Computed properties of Sn3Ge3S2Se2Te2 (Pmm2)

This crystal was derived from Ge3SSeTe (Imm2; itself made from GeSe by substitution) by making a 1 + 1 superlattice of Ge and Sn (100) planes (on the ordered crystal's own axes).

Structure relaxed by r2SCAN in our DFT code. Relaxed separately: PBEsol (our DFT code), the machine-learned potential PET-OMat-S and SG4 (VASP).

Computing times, on virtual CPUs of a shared Intel Xeon server
Method | k-points | One run
r2SCAN (our DFT code) | 6×4×2 | 2.7 min on 4 CPUs
r2SCAN (VASP) | 6×4×2 | not given
PBEsol (our DFT code) | 6×4×2 | 2.8 min on 2 CPUs
SG4 (VASP) | 6×4×2 | not given
HSE06 (our DFT code) | 5×3×2 | 3.9 min on 16 CPUs
PET-OMat-S | n/a | under 1 s on 1 CPU
One run is the wall time to compute the 12-atom cell from scratch, at fixed geometry with those k-points, plus any analysis of its bands, orbitals and charges, which differs between methods. Semilocal runs correct the energies, forces and stresses of HSE06 (our DFT code) for a coarse k-mesh, and a single run's time leaves them out.

A machine-learned potential finds that this structure, once disturbed, distorts and gains at least 23 meV per atom. The formation energy's elemental references include the S8 molecule. SG4 is a GGA for solids, built on the semiclassical atom's expansion to fourth order.

The crystal is orthorhombic (Pmm2). Its primitive cell in POSCAR format:
Sn3Ge3S2Se2Te2
1.0
0 0 4.0591
5.9532 0 0
0 13.1977 0
S Sn Ge Se Te
2 3 3 2 2
Direct
0 0.5 0.6462
0.5 0 0.1551
0 0 0.0191
0 0 0.3273
0 0 0.6846
0.5 0.5 0.5314
0.5 0.5 0.8391
0.5 0.5 0.1838
0 0.5 0.3091
0.5 0 0.8317
0 0.5 0.9812
0.5 0 0.4914

Sn has 2 S at 2.71 to 3.05, 2 Se at 2.81 to 3.20 and 2 Te at 2.97 to 3.26 Å.

Method | Formation energy (eV/atom) | Volume per atom (Å³)
r2SCAN | −0.192 | 26.58
PBEsol | −0.250 | 25.10
PET-OMat-S | −0.236 | 26.97
SG4 | −0.245 | 24.61

It has no band gap in r2SCAN.

At 0 K, PET-OMat-S finds it unstable, with imaginary vibration at the zone centre (down to 128i cm⁻¹).